Relaxed structures: Sr2HfTiO6

Shear strain was applied to Sr2HfTiO6 between [001] and [100]. The strain is the decrease of the right angle between them, in hundredths of a radian. Indices refer to the conventional cell of the ordered crystal (Amm2). On the cubic axes of the simpler crystal in which Ti and Hf aren't told apart, [001] is of the type <110> and [100] is of the type <100>. Only the atoms relaxed in the strained cells.

Sr2HfTiO6 (Amm2), +1.2% shear strain between [001] and [100], relaxed in PBE (VASP):
{"group": "Cm", "cell": {"a": 5.82, "b": 5.765, "c": 8.001, "beta": 90.69}, "sites": [["Hf", "2a", 0.0057, 0.5, 0.7534], ["O", "2a", 0.0235, 0.5, 0.0126], ["O", "2a", 0.0241, 0.5, 0.4926], ["O", "4b", 0.2656, 0.2544, 0.7514], ["O", "4b", 0.2671, 0.2447, 0.2521], ["Sr", "2a", 0.4817, 0.5, 0.4949], ["Sr", "2a", 0.4822, 0.5, 0.0151], ["Ti", "2a", 0.4751, 0, 0.2533]]}

Sr2HfTiO6 (Amm2), +2.4% shear strain between [001] and [100], relaxed in PBE (VASP):
{"group": "Cm", "cell": {"a": 5.82, "b": 5.765, "c": 8.001, "beta": 91.38}, "sites": [["Hf", "2a", 0.0057, 0.5, 0.7538], ["O", "2a", 0.0233, 0.5, 0.0123], ["O", "2a", 0.0244, 0.5, 0.4923], ["O", "4b", 0.2656, 0.2544, 0.7501], ["O", "4b", 0.2673, 0.2448, 0.2513], ["Sr", "2a", 0.4813, 0.5, 0.497], ["Sr", "2a", 0.4821, 0.5, 0.0171], ["Ti", "2a", 0.4752, 0, 0.2537]]}

Sr2HfTiO6 (Amm2), +3.6% shear strain between [001] and [100], relaxed in PBE (VASP):
{"group": "Cm", "cell": {"a": 5.82, "b": 5.765, "c": 8.002, "beta": 92.06}, "sites": [["Hf", "2a", 0.0057, 0.5, 0.7543], ["O", "2a", 0.0231, 0.5, 0.012], ["O", "2a", 0.0248, 0.5, 0.492], ["O", "4b", 0.2657, 0.2545, 0.7487], ["O", "4b", 0.2676, 0.2449, 0.2505], ["Sr", "2a", 0.4805, 0.5, 0.499], ["Sr", "2a", 0.4818, 0.5, 0.0191], ["Ti", "2a", 0.4753, 0, 0.2541]]}
